Orthorhombic C2H6Cl5TaS from first principles

C2H6Cl5TaS was modelled from C2H6Cl5TaTe (Cmc21) by replacing Te by S.

r2SCAN+D3(BJ): meta-GGA DFT (our DFT code), gave the structure
HSE06+D3(BJ): hybrid DFT (our DFT code), at the r2SCAN+D3(BJ) geometry
rVV10: plane-wave DFT (our DFT code), relaxed for itself

Computing times, on virtual CPUs of a shared AMD EPYC server
Method | k-points | One run
r2SCAN+D3(BJ) (our DFT code) | 4×4×2 | 2.1 min on 1 CPU
r2SCAN+D3(BJ) (VASP) | 4×4×2 | not given
rVV10 (our DFT code) | 4×4×2 | 82 s on 1 CPU
r2SCAN+rVV10 (our DFT code) | 4×4×2 | 33 s on 2 CPUs
mTASK (VASP) | 4×4×2 | not given
DSH (VASP) | 2×2×1 | not given
HSE06+D3(BJ) (our DFT code) | 3×3×2 | 1.9 min on 2 CPUs
One run is the wall time to compute the 30-atom cell from scratch, at fixed geometry with those k-points, plus any analysis of its bands, orbitals and charges, which differs between methods. One run of DSH (VASP) leaves out the run for its permittivity. Semilocal runs correct the energies, forces and stresses of HSE06+D3(BJ) (our DFT code) for a coarse k-mesh, and a single run's time leaves them out.

The formation energy's elemental references include diamond-cubic C and the S8 molecule. The HSE06+D3(BJ) k-mesh is coarse, which can put its gap about 0.05 eV off.

data_C2H6Cl5TaS
_symmetry_space_group_name_H-M 'Cmc21'
_symmetry_Int_Tables_number 36
_cell_length_a 8.009
_cell_length_b 11.799
_cell_length_c 10.833
_cell_angle_alpha 90
_cell_angle_beta 90
_cell_angle_gamma 90
loop_
_atom_site_label
_atom_site_fract_x
_atom_site_fract_y
_atom_site_fract_z
H1 0.2865 0.4337 0.0511
H2 0.1607 0.4747 0.4596
H3 0.3363 0.1242 0.4288
C1 0.3293 0.0589 0.4997
Cl1 0 0.0196 0.2398
Cl2 0.2882 0.2297 0.1807
Cl3 0 0.1688 0.9725
Cl4 0 0.2794 0.3844
S1 0 0.4246 0.1067
Ta1 0 0.2072 0.1834

Property | Method and value
Band gap (eV) | r2SCAN+D3(BJ) gives 2.75, HSE06+D3(BJ) gives 3.56, rVV10 gives 2.35
Formation energy (eV/atom) | r2SCAN+D3(BJ) gives −0.812, rVV10 gives −0.781
Volume per atom (Å³) | r2SCAN+D3(BJ) gives 17.06, rVV10 gives 16.83
Harmonic-mean hole mass (m_e) | HSE06+D3(BJ) gives 5.62

In r2SCAN+D3(BJ) the gap is nearly direct; the valence edge is mainly S p and Cl p; the conduction edge is mainly Ta d. The hybrid DSH in the program VASP disagrees on the band gap, giving 5.10 eV.

At 0 K, rVV10 finds it unstable against strain.